Monoclinic Au6In2Bi from first principles

This crystal was built from Au6In2Sn (C2/m) by replacing Sn by Bi.

We optimised the atoms and lattice with plane-wave r2SCAN in our DFT code, keeping the symmetry. For comparison we relaxed it with PBEsol (our DFT code) and BEEF-vdW (VASP).

Computing times, on virtual CPUs of a shared AMD EPYC server
Method | k-points | One run
r2SCAN (our DFT code) | 8×8×8 | 1.7 min on 2 CPUs
r2SCAN (VASP) | 8×8×8 | not given
PBEsol (our DFT code) | 8×8×8 | 2.2 min on 1 CPU
BEEF-vdW (VASP) | 8×8×8 | not given
r2SCAN+SOC (our DFT code) | 8×8×8 | 2 min on 6 CPUs
HSE06 (our DFT code) | 8×8×8 | 70 s on 16 CPUs
One run is the wall time to compute the 9-atom cell from scratch, at fixed geometry with those k-points, plus any analysis of its bands, orbitals and charges, which differs between methods.

A machine-learned potential finds that this structure, once disturbed, distorts and gains at least 34 meV per atom. BEEF-vdW is a GGA with nonlocal correlation for dispersion forces, fitted with surface chemistry in mind. The density of states is a broadened average over interpolated bands, and can be 20% or more from the value at the Fermi level itself.

The crystal is monoclinic (C2/m). Its primitive cell in fractional coordinates:
a, b, c = 4.966, 5.008, 8.643 Å; α, β, γ = 73.16°, 97.52°, 116.85°
In 0 0.6666 0.6669
In 0 0.3334 0.3331
Bi 0.5 0 0
Au 0.8336 0.6617 0
Au 0.1664 0.3383 0
Au 0.67 0.6626 0.3403
Au 0.33 0.3374 0.6597
Au 0.33 0.9971 0.3403
Au 0.67 0.0029 0.6597

Formation energy (eV/atom): r2SCAN gives −0.051, PBEsol gives −0.054, BEEF-vdW gives −0.048
Volume per atom (Å³): r2SCAN gives 20.39, PBEsol gives 19.55, BEEF-vdW gives 21.74
Density of states at E_F (states/eV per atom): r2SCAN gives 0.33, PBEsol gives 0.36, BEEF-vdW gives 0.37
Highest phonon at Γ (cm⁻¹): PBEsol gives 138

It has no band gap in r2SCAN. It has none in HSE06 either. The machine-learned potential PET-MAD-S 1.6 has no result, as it relaxes the crystal to another structure.

At 0 K, PBEsol finds a vibration that is very soft or unstable.